Relaxed structures from a DFT study of Gd on La's site in La2O3 (P-3m1)

They can include metastable forms and reference structures, such as a clean host or a free molecule. Learned potentials proposed many of the starting structures, and made any amorphous part.

A periodic cell (GdLa47O72, charge +1, atomic moments summing to 0.9 μB), relaxed in r2SCAN:
120
Lattice="-11.8058 -6.8161 0 0 -13.6322 0 -7.8705 0 12.2532" pbc="T T T"
O -9.945 -17.119 0.001
O -3.897 -13.608 0.03
O -0.014 -13.466 0.019
O -7.876 -6.799 0.013
La -9.865 -14.783 1.494
La -5.917 -14.755 1.483
La -11.815 -11.358 1.487
La -7.884 -11.356 1.504
La -3.915 -11.36 1.486
La -1.958 -7.972 1.489
La -9.847 -7.923 1.496
La -5.913 -7.941 1.496
La -7.902 -4.555 1.493
La -3.944 -4.54 1.497
La -1.976 -1.102 1.489
Gd -11.787 -18.185 1.556
O -11.812 -15.974 2.128
O -7.885 -15.905 2.128
O -5.905 -12.482 2.142
O -1.9 -12.442 2.103
O -11.811 -9.072 2.124
O -3.937 -9.089 2.136
O -1.971 -5.69 2.141
O -3.945 -2.259 2.145
O -9.851 -12.502 2.158
O -7.89 -9.08 2.152
O -9.897 -5.651 2.154
O -5.915 -5.67 2.16
O -11.807 -18.175 3.897
O -13.765 -14.778 3.917
O -9.852 -14.772 3.929
O -5.917 -14.761 3.922
O -11.813 -11.351 3.931
O -3.924 -11.373 3.929
O -5.91 -7.954 3.936
O -13.783 -7.931 3.922
O -9.851 -7.944 3.926
O -7.888 -4.545 3.934
O -3.936 -4.539 3.937
O -7.884 -11.358 3.956
La -13.753 -19.299 4.605
La -11.807 -15.919 4.593
La -7.874 -15.902 4.591
La -13.781 -12.502 4.596
La -9.854 -12.503 4.596
La -5.905 -12.495 4.586
La -11.817 -9.079 4.589
La -7.881 -9.075 4.604
La -3.937 -9.081 4.591
La -9.856 -5.677 4.595
La -5.905 -5.675 4.597
La -3.948 -2.265 4.595
O -13.758 -17.038 6.099
O -9.836 -17.042 6.11
O -11.826 -13.632 6.103
O -7.874 -13.644 6.11
O -3.948 -13.634 6.112
O -13.783 -10.209 6.105
O -9.866 -10.202 6.107
O -5.888 -10.213 6.109
O -11.826 -6.801 6.09
O -7.878 -6.812 6.093
O -3.925 -6.825 6.089
O -5.916 -3.406 6.093
La -15.748 -18.169 7.629
La -13.762 -14.76 7.625
La -9.837 -14.759 7.626
La -7.873 -11.352 7.6
La -15.754 -11.345 7.616
La -11.82 -11.348 7.633
La -9.84 -7.96 7.63
La -5.903 -7.956 7.622
La -13.799 -7.946 7.623
La -7.88 -4.553 7.624
La -11.808 -4.536 7.63
La -5.918 -1.129 7.623
O -15.73 -15.889 8.286
O -11.795 -15.895 8.287
O -13.789 -12.486 8.28
O -9.848 -12.486 8.256
O -5.908 -12.495 8.266
O -15.768 -9.081 8.284
O -11.821 -9.073 8.283
O -7.872 -9.074 8.267
O -13.779 -5.67 8.279
O -9.845 -5.689 8.28
O -5.91 -5.685 8.272
O -7.875 -2.283 8.289
O -7.879 -11.345 10
O -15.759 -18.16 10.074
O -17.709 -14.785 10.082
O -13.767 -14.753 10.085
O -9.826 -14.755 10.083
O -15.752 -11.362 10.056
O -11.816 -11.346 10.077
O -9.849 -7.965 10.084
O -17.742 -7.947 10.103
O -13.8 -7.941 10.06
O -7.883 -4.557 10.073
O -11.812 -4.54 10.062
La -17.741 -19.279 10.742
La -15.719 -15.89 10.73
La -11.797 -15.903 10.731
La -17.712 -12.506 10.729
La -13.783 -12.473 10.727
La -9.82 -12.461 10.749
La -15.76 -9.092 10.731
La -11.839 -9.078 10.725
La -7.871 -9.11 10.736
La -13.791 -5.669 10.737
La -9.854 -5.694 10.735
La -7.882 -2.307 10.726
O -13.776 -17.044 12.226
O -15.753 -13.62 12.224
O -9.798 -10.271 12.243
O -17.716 -10.243 12.227
O -13.804 -10.202 12.209
O -11.831 -6.806 12.217
O -9.854 -3.396 12.227
O -7.875 -6.827 12.252

A periodic cell (GdLa23O36, charge +2), relaxed in r2SCAN:
60
Lattice="7.8705 0 -6.1266 -3.9353 6.8161 -6.1266 3.9353 6.8161 6.1266" pbc="T T T"
O 1.95 5.715 -8.279
O 5.888 5.703 -8.296
La 5.805 7.993 -7.705
La 3.91 4.592 -7.64
La 1.907 8.025 -7.624
O 3.891 7.166 -6.35
O 2.031 3.444 -6.169
O 0.042 6.939 -6.185
O 5.816 10.139 -6.185
O 2.009 10.186 -6.172
O 7.831 0.119 -6.108
O 6.146 3.352 -6.069
O 7.902 6.48 -5.91
Gd 7.869 2.111 -4.88
La 3.988 2.301 -4.643
La -2.003 5.667 -4.628
La 1.955 5.684 -4.634
La -0.048 9.015 -4.593
La 3.937 9.064 -4.573
La 7.88 9.081 -4.618
La 6.045 5.618 -4.525
La 5.919 12.579 -4.547
O -0.006 4.566 -4.053
O 4.007 4.64 -4.058
O -2.072 7.939 -3.972
O 3.931 11.385 -3.988
O 7.84 11.367 -3.961
O 5.982 1.182 -3.926
O 1.956 7.945 -3.917
O 5.922 7.906 -3.936
O 7.871 4.009 -3.521
O 7.88 2.783 -2.611
O 0.012 2.26 -2.277
O 3.905 2.356 -2.228
O 1.991 5.654 -2.209
O 9.823 5.669 -2.157
O 7.894 9.144 -2.184
O 5.98 5.709 -2.122
O -0.029 8.982 -2.106
O 3.939 9.075 -2.092
O 1.928 12.491 -2.141
La 1.977 1.164 -1.567
La 9.86 7.955 -1.563
La -0.002 4.519 -1.523
La 3.98 4.597 -1.538
La 1.985 7.915 -1.495
La 5.96 8.008 -1.488
La -0.027 11.294 -1.476
La 3.927 11.371 -1.508
La 7.9 4.709 -1.131
O 1.762 3.334 0.046
O 7.951 6.904 -0.008
O 1.895 10.216 0.001
O 3.85 6.652 0.088
La 2.001 5.621 1.526
La 3.927 9.085 1.466
La 5.835 5.668 1.573
O 1.959 7.919 2.124
O 5.931 7.952 2.1
O 3.932 4.45 2.226

A periodic cell (GdLa23O36, charge -1, atomic moments summing to 0.5 μB), relaxed in r2SCAN:
60
Lattice="7.8705 0 -6.1266 -3.9353 6.8161 -6.1266 3.9353 6.8161 6.1266" pbc="T T T"
O 1.951 5.72 -8.341
O 5.901 5.7 -8.33
O 3.893 9.034 -8.338
La 3.937 4.577 -7.669
La 5.905 8.004 -7.678
La 1.954 7.977 -7.634
O 5.857 3.466 -6.218
O 2.014 10.214 -6.17
O 5.897 10.216 -6.158
O 7.873 0.198 -6.09
O 1.995 3.461 -6.142
O -0.008 6.816 -6.121
O 3.909 6.821 -6.135
O 7.866 6.785 -6.112
La -1.967 5.685 -4.65
La 3.956 2.301 -4.608
La 1.97 5.692 -4.61
La 5.908 5.694 -4.642
La -0.049 9.098 -4.589
La 3.93 9.111 -4.626
La 7.884 9.091 -4.645
La 5.914 12.581 -4.642
Gd 7.956 2.264 -4.519
O 5.963 1.223 -3.989
O 7.797 4.484 -4.008
O 0.004 4.563 -3.97
O -2.002 7.915 -3.978
O 1.978 7.957 -3.957
O 5.901 7.966 -3.98
O 3.953 11.395 -3.98
O 7.857 11.388 -4.019
O 3.949 4.575 -3.935
O -0.01 2.312 -2.227
O 3.923 2.298 -2.15
O 5.948 5.696 -2.177
O 0.087 9.04 -2.162
O 3.957 9.115 -2.18
O 7.872 9.124 -2.22
O 1.948 12.511 -2.157
O 1.988 5.666 -2.142
O 9.836 5.782 -2.143
La 7.931 4.483 -1.568
La -0.054 11.317 -1.582
La 1.922 1.172 -1.485
La -0.018 4.555 -1.493
La 3.99 4.572 -1.506
La 2.015 7.935 -1.495
La 5.929 7.967 -1.532
La 9.857 8.027 -1.495
La 3.931 11.39 -1.533
O 4.011 6.833 -0.061
O 1.864 3.336 0.041
O 1.991 10.209 0.003
O 7.893 6.92 0.051
La 1.934 5.612 1.549
La 5.936 5.732 1.494
La 3.932 9.105 1.493
O 4.006 4.583 2.106
O 1.975 7.944 2.128
O 5.91 7.99 2.167

A periodic cell (GdLa23O36, charge -1, atomic moments summing to 0.5 μB), relaxed in r2SCAN:
60
Lattice="7.8705 0 -6.1266 -3.9353 6.8161 -6.1266 3.9353 6.8161 6.1266" pbc="T T T"
O 1.898 5.665 -8.281
O 6.004 5.677 -8.301
O 3.93 9.178 -8.33
La 3.965 4.618 -7.698
La 2.024 7.952 -7.682
La 5.843 7.956 -7.683
O 5.92 3.428 -6.172
O 3.958 6.848 -6.153
O 5.885 10.215 -6.163
O 7.862 0.174 -6.073
O 1.959 3.415 -6.112
O -0.002 6.862 -6.101
La 3.927 2.311 -4.644
La 1.962 5.697 -4.641
La 5.949 5.653 -4.639
La -1.995 5.767 -4.587
La 0.03 9.107 -4.641
La 3.965 9.115 -4.628
La 7.891 9.062 -4.64
La 5.96 12.571 -4.575
Gd 7.866 2.201 -4.497
O 5.898 1.242 -3.995
O 7.906 4.458 -4.011
O -0.001 4.564 -3.993
O 3.949 4.575 -3.982
O 5.92 7.941 -3.98
O 1.994 7.974 -3.976
O -1.958 8.076 -3.998
O 7.889 11.31 -4.028
O 3.947 11.392 -3.956
O 0.021 2.295 -2.205
O 3.961 2.291 -2.185
O 1.988 5.694 -2.205
O 5.946 5.693 -2.206
O 0.004 9.083 -2.174
O 3.956 9.094 -2.183
O 7.881 9.117 -2.187
O 9.86 5.708 -2.15
O 1.947 12.519 -2.13
La 1.982 1.186 -1.486
La 0.044 4.53 -1.492
La 3.957 4.559 -1.531
La 7.898 4.571 -1.502
La 1.979 7.958 -1.527
La 5.933 7.965 -1.532
La 9.87 8.011 -1.486
La 0 11.334 -1.507
La 3.911 11.363 -1.498
O 2.039 3.436 -0.081
O 1.963 10.178 -0.053
O 5.938 3.457 0.003
O 0.061 6.783 0.042
O 3.964 6.808 -0.016
O 7.858 6.869 -0.005
La 1.975 5.672 1.521
La 5.918 5.706 1.525
La 3.944 9.111 1.501
O 3.955 4.553 2.188
O 1.989 7.951 2.172
O 5.91 7.972 2.175

A periodic cell (GdLa23O36, charge +2), relaxed in HSE06:
60
Lattice="7.8705 0 -6.1266 -3.9353 6.8161 -6.1266 3.9353 6.8161 6.1266" pbc="T T T"
O 1.908 5.737 -8.378
O 5.892 5.686 -8.353
O 3.901 9.076 -8.418
La 3.909 4.591 -7.689
La 5.857 7.922 -7.651
La 2.036 7.938 -7.479
O 5.868 3.576 -6.189
O 3.91 6.848 -6.185
O 1.939 10.127 -6.154
O 2.064 3.444 -6.052
O 7.851 6.801 -6.123
O 0.073 6.896 -6.129
O 5.792 10.215 -6.081
O 7.304 0.448 -5.687
La 3.924 2.34 -4.759
O 6.306 1.025 -4.736
Gd 8.119 2.435 -4.56
La 1.985 5.639 -4.551
La -1.934 5.653 -4.579
La 5.94 5.665 -4.627
La 0.03 9.049 -4.58
La 7.856 9.064 -4.611
La 5.758 12.302 -4.624
La 3.915 9.059 -4.525
O -0.02 4.543 -3.951
O 3.956 4.538 -3.957
O 7.948 4.574 -3.956
O -1.978 7.946 -3.981
O 7.85 11.373 -4.047
O 1.984 7.906 -3.89
O 5.89 7.94 -3.941
O 3.794 11.321 -3.857
O 4.126 2.196 -2.373
O 0.028 2.238 -2.154
O 5.91 5.651 -2.183
O 7.834 9.116 -2.158
O 1.994 5.614 -2.115
O 9.893 5.72 -2.078
O -0.022 9.045 -2.133
O 3.94 9.085 -2.079
O 1.855 12.602 -1.977
La 2.122 1.254 -1.601
La -0.03 4.534 -1.487
La 4.003 4.502 -1.548
La 7.875 4.539 -1.525
La 1.966 7.902 -1.474
La 5.893 7.915 -1.519
La 9.799 8.029 -1.52
La -0.013 11.246 -1.528
La 3.875 11.383 -1.47
O 1.964 3.282 0.049
O 7.753 6.728 0.035
O 1.969 10.232 -0.007
O 3.964 6.758 0.065
La 5.857 5.728 1.536
La 3.939 9.086 1.529
La 2.027 5.718 1.554
O 5.946 8.005 2.15
O 3.944 4.506 2.227
O 1.962 7.973 2.171

A periodic cell (GdLa23O36, charge +1, net moment 1 μB), relaxed in HSE06:
60
Lattice="7.8705 0 -6.1266 -3.9353 6.8161 -6.1266 3.9353 6.8161 6.1266" pbc="T T T"
O 1.92 5.765 -8.368
O 3.874 9.057 -8.395
O 5.887 5.717 -8.341
La 3.922 4.57 -7.663
La 5.859 7.953 -7.635
La 2.006 7.947 -7.499
O 5.835 3.632 -6.244
O 3.901 6.862 -6.154
O 7.886 0.126 -6.068
O 2.037 3.459 -6.086
O 7.861 6.806 -6.097
O 0.045 6.863 -6.101
O 1.959 10.159 -6.142
O 5.795 10.226 -6.113
O 6.125 1.108 -4.686
La 3.946 2.306 -4.692
Gd 8.033 2.335 -4.562
La -1.956 5.677 -4.584
La 1.973 5.651 -4.557
La 5.927 5.668 -4.623
La 0.007 9.062 -4.572
La 7.874 9.061 -4.586
La 5.825 12.4 -4.624
La 3.929 9.079 -4.537
O 7.91 4.519 -3.969
O 7.846 11.358 -4.004
O -0.014 4.547 -3.939
O 3.946 4.533 -3.945
O 1.975 7.93 -3.897
O 5.899 7.95 -3.936
O -1.975 7.967 -3.936
O 3.862 11.352 -3.885
O 4.063 2.217 -2.286
O -0.005 2.272 -2.154
O 5.895 5.654 -2.197
O 1.984 5.639 -2.119
O 9.85 5.707 -2.09
O -0.014 9.07 -2.125
O 3.937 9.095 -2.097
O 7.874 9.085 -2.137
O 1.905 12.555 -2.065
La 2.036 1.224 -1.551
La 3.974 4.521 -1.53
La 7.849 4.535 -1.517
La -0.045 4.555 -1.482
La 1.972 7.922 -1.478
La 5.904 7.916 -1.503
La -0.012 11.298 -1.516
La 3.907 11.385 -1.481
La 9.839 7.997 -1.444
O 1.95 3.271 0.036
O 7.698 6.718 0.004
O 3.951 6.767 0.038
O 1.969 10.226 0.015
La 5.87 5.72 1.538
La 3.927 9.097 1.538
La 1.984 5.699 1.557
O 3.924 4.517 2.216
O 1.969 7.954 2.188
O 5.925 7.999 2.168

A periodic cell (GdLa23O36), relaxed in HSE06:
60
Lattice="7.8705 0 -6.1266 -3.9353 6.8161 -6.1266 3.9353 6.8161 6.1266" pbc="T T T"
O 1.96 5.701 -8.304
O 5.9 5.68 -8.298
O 3.935 9.086 -8.336
La 3.919 4.556 -7.653
La 5.882 7.947 -7.642
La 1.976 7.971 -7.642
O 7.856 0.067 -6.129
O 1.975 3.431 -6.142
O 5.971 3.385 -6.13
O -0.018 6.826 -6.102
O 3.936 6.834 -6.146
O 7.875 6.793 -6.1
O 1.987 10.212 -6.146
O 5.887 10.214 -6.146
La 3.955 2.268 -4.607
La -1.973 5.697 -4.605
La 1.961 5.672 -4.604
La 5.931 5.666 -4.608
La -0.025 9.071 -4.609
La 3.938 9.089 -4.597
La 7.879 9.086 -4.602
La 5.904 12.524 -4.611
Gd 7.868 2.269 -4.548
O 5.955 1.172 -3.964
O -0.008 4.547 -3.968
O 3.951 4.547 -3.968
O 7.881 4.478 -3.967
O 1.964 7.949 -3.955
O 5.909 7.948 -3.953
O -2.027 7.978 -3.966
O 3.937 11.365 -3.951
O 7.862 11.371 -3.967
O 0.001 2.272 -2.217
O 3.94 2.273 -2.174
O 1.976 5.668 -2.167
O 5.926 5.68 -2.175
O 9.838 5.678 -2.172
O -0.012 9.069 -2.175
O 3.935 9.087 -2.16
O 7.881 9.101 -2.165
O 1.956 12.498 -2.164
La 1.946 1.156 -1.497
La 0 4.515 -1.499
La 3.953 4.547 -1.525
La 7.885 4.525 -1.516
La 1.964 7.94 -1.519
La 5.918 7.958 -1.519
La 9.866 7.965 -1.495
La -0.004 11.342 -1.527
La 3.934 11.367 -1.517
O 1.922 3.366 -0.01
O 3.952 6.8 -0.015
O 7.888 6.827 0.028
O 1.946 10.221 -0.014
La 1.96 5.667 1.522
La 5.902 5.685 1.524
La 3.938 9.088 1.507
O 3.933 4.527 2.16
O 1.971 7.944 2.159
O 5.912 7.955 2.159

A periodic cell (GdLa23O36, charge -1, net moment 1 μB), relaxed in HSE06:
60
Lattice="7.8705 0 -6.1266 -3.9353 6.8161 -6.1266 3.9353 6.8161 6.1266" pbc="T T T"
O 1.972 5.675 -8.357
O 3.943 9.067 -8.367
O 5.919 5.665 -8.316
La 3.937 4.565 -7.672
La 1.996 7.95 -7.684
La 5.891 7.945 -7.661
O 6.006 3.333 -6.165
O 3.91 6.845 -6.216
O 1.958 10.161 -6.15
O 5.895 10.183 -6.186
O 1.996 3.451 -6.145
O -0.005 6.801 -6.135
La 3.987 2.26 -4.658
La 3.924 9.079 -4.652
La 5.923 12.481 -4.663
Gd 7.882 2.197 -4.595
La -1.954 5.669 -4.63
La 1.988 5.65 -4.631
La 6.014 5.655 -4.598
La -0.007 9.047 -4.637
La 7.886 8.997 -4.596
O 5.963 1.126 -4.008
O 7.923 4.378 -4.03
O 0.013 4.534 -3.986
O 3.971 4.528 -4.012
O -1.997 7.944 -3.979
O 1.975 7.922 -3.967
O 5.846 7.95 -4.007
O 3.945 11.348 -3.999
O 7.883 11.341 -4.011
O 0.027 2.242 -2.255
O 3.957 2.239 -2.233
O 1.979 5.64 -2.19
O 5.87 5.591 -2.182
O 9.952 5.621 -2.176
O 0.018 9.036 -2.196
O 3.965 9.065 -2.189
O 7.886 9.153 -2.174
O 1.98 12.472 -2.217
La 7.92 4.561 -1.595
La 5.974 7.881 -1.594
La 9.841 7.922 -1.577
La 3.95 11.336 -1.56
La 1.964 1.126 -1.544
La 0.007 4.473 -1.519
La 3.931 4.498 -1.538
La 2.006 7.912 -1.537
La 0.053 11.293 -1.539
O 1.954 3.298 -0.087
O 2.007 10.216 -0.077
O 0.039 0.052 -0.007
O 0.023 6.776 -0.005
O 3.97 6.771 -0.046
O 7.916 6.789 -0.033
La 1.94 5.684 1.533
La 5.898 5.66 1.472
La 3.991 9.083 1.452
O 3.948 4.495 2.127
O 5.946 7.93 2.101
O 2.059 7.974 2.102

A periodic cell (GdLa23O36, charge -2), relaxed in HSE06:
60
Lattice="7.8705 0 -6.1266 -3.9353 6.8161 -6.1266 3.9353 6.8161 6.1266" pbc="T T T"
O 1.946 5.712 -8.353
O 3.922 9.095 -8.358
O 5.902 5.701 -8.273
La 1.979 7.984 -7.673
La 3.915 4.617 -7.638
La 5.866 7.984 -7.622
O 3.852 6.906 -6.216
O 5.875 10.216 -6.161
O 5.981 3.36 -6.149
O 1.974 3.533 -6.098
O -0.025 6.821 -6.104
O 7.867 6.817 -6.098
O -3.874 6.859 -6.092
O 1.895 10.162 -6.108
La 5.915 12.499 -4.657
Gd 7.876 2.2 -4.585
La 3.976 2.302 -4.649
La -1.973 5.689 -4.596
La 1.963 5.677 -4.594
La -0.028 9.07 -4.604
La 3.88 9.118 -4.64
La 6.041 5.7 -4.541
La 7.851 8.976 -4.545
O 5.945 1.15 -4.005
O 7.918 4.357 -4.04
O 3.943 4.56 -3.981
O 5.768 7.992 -4.006
O 3.92 11.384 -3.994
O 7.87 11.371 -3.978
O -0.006 4.567 -3.938
O 1.949 7.944 -3.922
O -2.009 7.962 -3.936
O 0.009 2.26 -2.239
O 3.931 2.254 -2.224
O 0.006 9.056 -2.157
O 3.943 9.101 -2.169
O 1.967 12.498 -2.214
O 5.804 5.574 -2.13
O 9.993 5.634 -2.134
O 1.948 5.663 -2.138
O 7.848 9.235 -2.125
La 7.915 4.638 -1.606
La 5.99 7.873 -1.599
La 9.771 7.933 -1.591
La 1.937 1.146 -1.531
La -0.026 4.478 -1.477
La 3.894 4.507 -1.504
La 2.001 7.939 -1.497
La 0.056 11.309 -1.501
La 3.937 11.363 -1.547
O 1.906 3.258 -0.07
O 2.035 10.266 -0.068
O 3.948 6.799 -0.02
O 7.901 6.816 -0.022
La 5.861 5.686 1.479
La 3.992 9.125 1.461
La 1.885 5.744 1.584
O 2.078 8.039 2.097
O 5.938 7.956 2.103
O 3.928 4.512 2.151

A periodic cell (GdLa23O36, charge +1, net moment 1 μB), relaxed in HSE06:
60
Lattice="7.8705 0 -6.1266 -3.9353 6.8161 -6.1266 3.9353 6.8161 6.1266" pbc="T T T"
O 5.918 5.65 -8.307
O 1.928 5.698 -8.311
O 3.948 9.133 -8.341
La 3.9 4.588 -7.664
La 5.849 7.917 -7.663
La 2.011 7.978 -7.654
O 3.935 6.844 -6.2
O 1.987 10.212 -6.15
O 7.888 0.101 -6.091
O 1.984 3.433 -6.146
O 6.026 3.381 -6.097
O -0.02 6.811 -6.099
O 7.878 6.799 -6.098
O 5.885 10.208 -6.143
La 3.984 2.274 -4.624
La -1.915 5.617 -4.586
La 1.981 5.659 -4.602
La 5.95 5.694 -4.608
La -0.044 9.03 -4.648
La 3.912 9.082 -4.597
La 7.853 9.093 -4.632
La 5.837 12.499 -4.588
Gd 7.866 2.383 -4.519
O 6.009 1.162 -4.003
O 0.021 4.507 -3.955
O 3.978 4.554 -3.979
O -2.109 7.923 -4.046
O 1.953 7.934 -3.962
O 7.844 11.403 -3.997
O 7.91 4.543 -3.923
O 5.893 7.962 -3.949
O 3.902 11.361 -3.935
O 0.014 2.222 -2.192
O 3.976 2.28 -2.191
O 1.992 5.654 -2.163
O 5.93 5.698 -2.164
O -0.048 9.015 -2.217
O 7.864 9.132 -2.175
O 9.913 5.723 -2.1
O 3.915 9.081 -2.148
O 1.906 12.51 -2.13
La 2.023 1.177 -1.53
La 0.024 4.493 -1.478
La 3.98 4.556 -1.527
La 7.9 4.568 -1.485
La 1.951 7.916 -1.524
La 5.899 7.971 -1.513
La 9.799 8.025 -1.528
La -0.002 11.238 -1.55
La 3.905 11.358 -1.5
O 1.898 3.36 0.005
O 3.944 6.792 0.036
O 7.896 6.837 0.016
O 1.923 10.212 -0.022
La 1.984 5.694 1.537
La 5.872 5.682 1.533
La 3.953 9.051 1.518
O 3.924 4.484 2.164
O 1.947 7.966 2.171
O 5.946 7.958 2.16

A periodic cell (GdLa23O36, charge +2), relaxed in DD-RSH-CAM:
60
Lattice="7.8705 0 -6.1266 -3.9353 6.8161 -6.1266 3.9353 6.8161 6.1266" pbc="T T T"
O 1.903 5.734 -8.378
O 3.9 9.076 -8.418
O 5.894 5.682 -8.35
La 3.906 4.586 -7.693
La 5.858 7.918 -7.654
La 2.026 7.938 -7.471
O 5.861 3.583 -6.19
O 3.905 6.852 -6.191
O 1.935 10.119 -6.155
O 7.852 6.805 -6.124
O 0.075 6.894 -6.128
O 5.793 10.232 -6.08
O 2.075 3.446 -6.042
O 7.277 0.463 -5.677
La 3.915 2.354 -4.76
O 6.294 1.035 -4.744
Gd 8.124 2.434 -4.56
La -1.924 5.639 -4.565
La 5.946 5.663 -4.627
La 0.027 9.042 -4.583
La 7.852 9.064 -4.608
La 5.758 12.305 -4.617
La 1.988 5.642 -4.544
La 3.916 9.054 -4.521
O 3.958 4.546 -3.953
O 7.952 4.57 -3.955
O -1.983 7.935 -3.979
O 7.851 11.375 -4.045
O -0.015 4.541 -3.94
O 1.984 7.907 -3.884
O 5.891 7.939 -3.939
O 3.795 11.319 -3.854
O 4.118 2.204 -2.376
O 0.027 2.237 -2.153
O 5.912 5.651 -2.189
O 7.837 9.112 -2.161
O 1.996 5.615 -2.114
O 9.898 5.718 -2.086
O -0.022 9.043 -2.14
O 3.942 9.082 -2.082
O 1.863 12.601 -1.985
La 2.127 1.257 -1.604
La 4.007 4.506 -1.553
La -0.026 4.534 -1.486
La 7.876 4.545 -1.529
La 1.966 7.901 -1.475
La 5.898 7.911 -1.521
La 9.801 8.027 -1.525
La -0.004 11.24 -1.548
La 3.873 11.378 -1.471
O 7.748 6.722 0.034
O 1.969 10.234 -0.005
O 1.962 3.266 0.05
O 3.965 6.759 0.067
La 5.858 5.733 1.535
La 3.937 9.088 1.534
La 2.03 5.72 1.554
O 3.945 4.503 2.22
O 1.96 7.973 2.171
O 5.943 8.007 2.152

A periodic cell (GdLa23O36, charge +1, net moment 1 μB), relaxed in DD-RSH-CAM:
60
Lattice="7.8705 0 -6.1266 -3.9353 6.8161 -6.1266 3.9353 6.8161 6.1266" pbc="T T T"
O 1.92 5.765 -8.361
O 3.874 9.059 -8.398
O 5.895 5.713 -8.339
La 3.925 4.572 -7.661
La 5.852 7.948 -7.641
La 2.007 7.949 -7.499
O 5.841 3.631 -6.235
O 3.901 6.865 -6.156
O 2.036 3.466 -6.092
O 7.862 6.804 -6.095
O 0.044 6.869 -6.099
O 1.957 10.158 -6.14
O 5.802 10.234 -6.116
O 6.12 1.115 -4.68
La 3.964 2.306 -4.684
Gd 8.013 2.343 -4.555
La 1.977 5.65 -4.55
La -1.942 5.666 -4.571
La 5.927 5.668 -4.616
La -0.002 9.057 -4.569
La 7.873 9.068 -4.581
La 5.817 12.415 -4.606
La 3.929 9.085 -4.53
O 7.91 4.517 -3.967
O 7.847 11.368 -3.999
O -0.008 4.538 -3.934
O 3.948 4.535 -3.944
O 1.975 7.93 -3.899
O -2 7.963 -3.943
O 5.9 7.953 -3.935
O 3.859 11.357 -3.878
O 4.064 2.224 -2.285
O -0.009 2.262 -2.153
O 5.894 5.656 -2.198
O 1.985 5.64 -2.119
O 9.851 5.714 -2.096
O -0.021 9.06 -2.133
O 3.937 9.094 -2.099
O 7.874 9.09 -2.139
O 1.901 12.556 -2.057
La 2.05 1.231 -1.564
La -0.042 4.547 -1.484
La 3.976 4.523 -1.536
La 7.851 4.538 -1.518
La 1.969 7.923 -1.485
La 5.908 7.918 -1.506
La 9.829 8.003 -1.456
La -0.016 11.286 -1.531
La 3.909 11.383 -1.482
O 0.042 0.09 0.021
O 1.939 3.263 0.034
O 7.693 6.713 -0.002
O 3.953 6.769 0.042
O 1.967 10.226 0.017
La 5.87 5.723 1.544
La 3.929 9.09 1.542
La 1.983 5.704 1.561
O 3.919 4.516 2.212
O 1.967 7.957 2.19
O 5.932 8.002 2.168

A periodic cell (GdLa23O36), relaxed in DD-RSH-CAM:
60
Lattice="7.8705 0 -6.1266 -3.9353 6.8161 -6.1266 3.9353 6.8161 6.1266" pbc="T T T"
O 1.958 5.703 -8.306
O 5.899 5.68 -8.299
O 3.935 9.086 -8.338
La 3.916 4.557 -7.659
La 5.881 7.946 -7.647
La 1.976 7.972 -7.647
O 7.856 0.061 -6.13
O 1.974 3.432 -6.142
O 5.966 3.388 -6.132
O -0.019 6.826 -6.101
O 3.935 6.834 -6.146
O 7.876 6.793 -6.099
O 1.988 10.212 -6.146
O 5.887 10.213 -6.146
La 3.954 2.268 -4.602
Gd 7.868 2.269 -4.551
La -1.973 5.695 -4.599
La 1.961 5.671 -4.599
La 5.93 5.667 -4.603
La -0.024 9.071 -4.604
La 3.938 9.09 -4.593
La 7.88 9.086 -4.596
La 5.903 12.523 -4.607
O 5.951 1.17 -3.961
O -0.008 4.546 -3.965
O 3.951 4.548 -3.967
O 7.881 4.483 -3.964
O 1.965 7.948 -3.953
O 5.909 7.949 -3.951
O -2.024 7.975 -3.963
O 7.862 11.371 -3.965
O 3.936 11.365 -3.95
O 0.001 2.272 -2.217
O 3.94 2.273 -2.175
O 1.977 5.668 -2.168
O 5.928 5.681 -2.177
O 9.839 5.677 -2.173
O -0.012 9.067 -2.177
O 3.935 9.087 -2.162
O 7.881 9.101 -2.166
O 1.955 12.498 -2.165
La 1.946 1.157 -1.5
La 0 4.515 -1.503
La 3.955 4.549 -1.532
La 7.885 4.525 -1.52
La 1.964 7.939 -1.524
La 5.918 7.959 -1.524
La 9.866 7.965 -1.498
La -0.004 11.339 -1.533
La 3.933 11.367 -1.522
O 1.928 3.369 -0.011
O 3.953 6.801 -0.015
O 7.888 6.828 0.029
O 1.946 10.22 -0.014
La 1.961 5.669 1.527
La 5.901 5.685 1.529
La 3.938 9.089 1.514
O 3.933 4.527 2.161
O 1.972 7.945 2.163
O 5.911 7.955 2.162

A periodic cell (GdLa23O36, charge -1, net moment 1 μB), relaxed in DD-RSH-CAM:
60
Lattice="7.8705 0 -6.1266 -3.9353 6.8161 -6.1266 3.9353 6.8161 6.1266" pbc="T T T"
O 1.971 5.675 -8.36
O 3.942 9.066 -8.367
O 5.917 5.666 -8.317
La 3.935 4.566 -7.678
La 5.89 7.946 -7.666
La 1.996 7.95 -7.69
O 6.004 3.334 -6.166
O 3.906 6.848 -6.219
O 5.895 10.182 -6.187
O 1.995 3.455 -6.144
O -0.006 6.801 -6.134
O 1.956 10.159 -6.149
La 3.986 2.261 -4.653
La 5.922 12.48 -4.659
Gd 7.882 2.197 -4.596
La -1.953 5.667 -4.624
La 1.987 5.651 -4.625
La 6.014 5.656 -4.593
La -0.006 9.046 -4.633
La 7.886 8.998 -4.591
La 3.923 9.079 -4.649
O 5.959 1.123 -4.005
O 7.923 4.383 -4.028
O 0.013 4.533 -3.982
O 3.97 4.528 -4.008
O -1.992 7.941 -3.975
O 1.976 7.922 -3.965
O 5.845 7.951 -4.008
O 3.944 11.347 -3.998
O 7.883 11.342 -4.008
O 0.028 2.242 -2.255
O 3.956 2.239 -2.235
O 1.98 5.64 -2.191
O 5.869 5.59 -2.182
O 9.955 5.62 -2.176
O 0.019 9.036 -2.198
O 3.964 9.066 -2.194
O 7.885 9.155 -2.175
O 1.98 12.471 -2.219
La 7.921 4.562 -1.6
La 5.974 7.881 -1.599
La 9.839 7.922 -1.581
La 3.95 11.336 -1.566
La 1.966 1.124 -1.549
La 0.005 4.474 -1.523
La 3.932 4.498 -1.543
La 2.007 7.912 -1.542
La 0.054 11.291 -1.545
O 1.958 3.296 -0.09
O 2.01 10.217 -0.079
O 0.041 0.049 -0.007
O 0.023 6.776 -0.002
O 3.97 6.772 -0.045
O 7.915 6.79 -0.034
La 1.942 5.685 1.538
La 5.897 5.661 1.477
La 3.991 9.083 1.459
O 3.949 4.494 2.13
O 5.946 7.93 2.103
O 2.06 7.975 2.103
